Computed properties of Pb5SnS3Se3 (P3m1)

The starting structure is that of PbSe (Fm-3m), with 1/2 of the Se replaced by S and 1/6 of the Pb replaced by Sn in one ordered arrangement.

Method
We optimised the atoms and lattice with plane-wave r2SCAN in our DFT code, keeping the symmetry. For comparison we relaxed it with PBEsol (our DFT code) and the machine-learned potential PET-OMAD-S.

Computing times, on virtual CPUs of a shared Intel Xeon server
Method | k-points | One run
r2SCAN (our DFT code) | 7×7×1 | 90 s on 1 CPU
r2SCAN (VASP) | 7×7×1 | not given
PBEsol (our DFT code) | 7×7×1 | 63 s on 1 CPU
r2SCAN+rVV10+SOC (our DFT code) | 7×7×1 | 3.3 min on 2 CPUs
TM (VASP) | 7×7×1 | not given
HSE06 (VASP) | 3×3×1 | not given
PET-OMAD-S | n/a | under 1 s on 1 CPU
One run is the wall time to compute the 12-atom cell from scratch, at fixed geometry with those k-points, plus any analysis of its bands, orbitals and charges, which differs between methods. Semilocal runs correct the energies, forces and stresses of HSE06 (VASP) for a coarse k-mesh, and a single run's time leaves them out.

The formation energy's elemental references include the S8 molecule.

Structure
The crystal is trigonal (P3m1). Its primitive cell in extended XYZ format, in Å:
12
Lattice="4.2759 0 0 -2.138 -3.7031 0 0 0 -20.9811" pbc="T T T"
S 0 0 -15.552
S 2.138 -1.234 -12.351
S 0 -2.469 -8.937
Se 0 -2.469 -19.08
Se 0 0 -5.405
Se 2.138 -1.234 -1.752
Sn 0 -2.469 -13.904
Pb 0 0 -20.866
Pb 2.138 -1.234 -17.21
Pb 0 0 -10.592
Pb 2.138 -1.234 -7.192
Pb 0 -2.469 -3.537

Sn has 6 S at 2.92 to 2.97 Å.

Stability
The polar vibrations of monochalcogenides of Ge, Sn or Pb are sensitive to the pseudopotential, the basis and, with a narrow gap or none, the k-mesh. Under one functional, two programs can differ on them by tens of cm⁻¹, and even on whether the cell is stable, so a difference between methods needn't come from the functional. At 0 K, PBEsol finds no imaginary vibration at the zone centre.

Properties
Property | r2SCAN | PBEsol | PET-OMAD-S
Formation energy (eV/atom) | −0.633 | −0.530 | −0.522
Bulk modulus (GPa) | n/a | 55 | 52
Shear modulus (GPa) | n/a | 31 | 24